Orthorhombic Sr2MnNiO5 from first principles

The starting structure is that of Ca2NiAlO5 (Ima2), with Al replaced by Mn, and Ca replaced by Sr.

Method
VASP relaxed the atoms and the lattice in PBE+U, with PBE PAW potentials (O, Mn_pv, Ni_pv, Sr_sv), a 520 eV cutoff, Gaussian smearing of 0.05 eV, U = 3.9 eV on Mn d, U = 6.2 eV on Ni d and 4×4×4 k-points along the computed cell's own vectors. r2SCAN was run once at that geometry, with no U, from the same starting spins. The spins are collinear and spin–orbit coupling is left out, so no moment has an orbital part. An atom's moment is the part within a sphere round it, so the atoms' moments needn't add up to the cell's. In a test, such moments on V to Ni lay typically 0.2 to 0.4 μB from measured ordered moments. In a test, a search of spin orders like the one below ended with antiparallel spins for three in four known antiferromagnets, and with parallel ones for seven in eight ferromagnets.

Computing times, on virtual CPUs of a shared Intel Xeon server
Method | k-points | Work | Runs | Total CPU time
PBE+U (VASP) | 4×4×4 | 1 cell of 18 atoms, relaxed | 16 | 10 h
r2SCAN (VASP) | 4×4×4 | 1 cell of 18 atoms, fixed geometry | 1 | 61 min
A total includes any relaxation, mostly from another method's geometry, and further runs for band edges, spin states, other properties or references, whose cells and meshes can differ.

In a metal, r2SCAN tends to overstate moments. The PBE+U formation energy is against the pure elements, each relaxed by the same method but with no U on Mn or Ni. It includes the fitted corrections of Wang et al. (2021) that the Materials Project uses: −0.687 eV for each O, −1.668 eV for each Mn and −2.541 eV for each Ni. In a test on known compounds, such values lay typically 0.05 eV per atom from measured enthalpies, and over 0.18 in one case of ten. It doesn't show whether the crystal is stable against other compounds.

Structure
The crystal is orthorhombic (Ima2). Its 18-atom cell in extended XYZ format, in Å:
18
Lattice="0 0 5.5376 0 5.613 0 -8.0429 2.8065 2.7688" pbc="T T T"
O -4.021 4.958 2.095
O -4.021 3.462 4.864
O -2.297 2.641 2.682
O -5.746 5.779 5.451
O -2.297 5.779 5.451
O -5.746 2.641 2.682
O -7.972 4.201 4.131
O -0.071 4.218 1.362
O -0.071 4.201 4.131
O -7.972 4.218 6.9
Mn -4.021 5.228 5.752
Mn -4.021 3.191 2.983
Ni 0 2.806 2.737
Ni 0 0 5.505
Sr -1.689 2.74 5.514
Sr -6.354 2.74 5.514
Sr -6.354 5.68 2.745
Sr -1.689 5.68 2.745

Spin moments in μB, in the same order of atoms:
PBE+U: −0.03 −0.03 −0.07 −0.07 −0.07 −0.07 −0.12 −0.12 −0.12 −0.12 3.65 3.65 1.62 1.62 0.00 0.00 0.00 0.00
r2SCAN: 0.03 0.03 0.03 0.03 0.03 0.03 −0.04 −0.04 −0.04 −0.04 3.43 3.43 1.37 1.37 0.00 0.00 0.00 0.00

Results
Net spin moment of the 18-atom cell: PBE+U gives 10.00 μB, r2SCAN gives 10.00 μB
Formation energy: PBE+U gives −2.255 eV/atom
Volume: PBE+U gives 13.89 Å³ per atom

In PBE+U the state given has parallel spins, and no gap or one of under 0.1 eV. Its spins started with sizes of 5 μB on Mn and 3 μB on Ni. The crystal was first relaxed from a start with parallel spins, and two other patterns of signs were then tried at that geometry. The first state is the one given. The nearest other had antiparallel spins that don't cancel, with a net moment of 4.17 μB for this cell, and lay 42 meV per atom of Mn or Ni above it. An order that wasn't tried may lie lower. The relaxation kept the symmetry of the atoms and their starting spins. Any distortions of under 0.02 Å were then averaged out.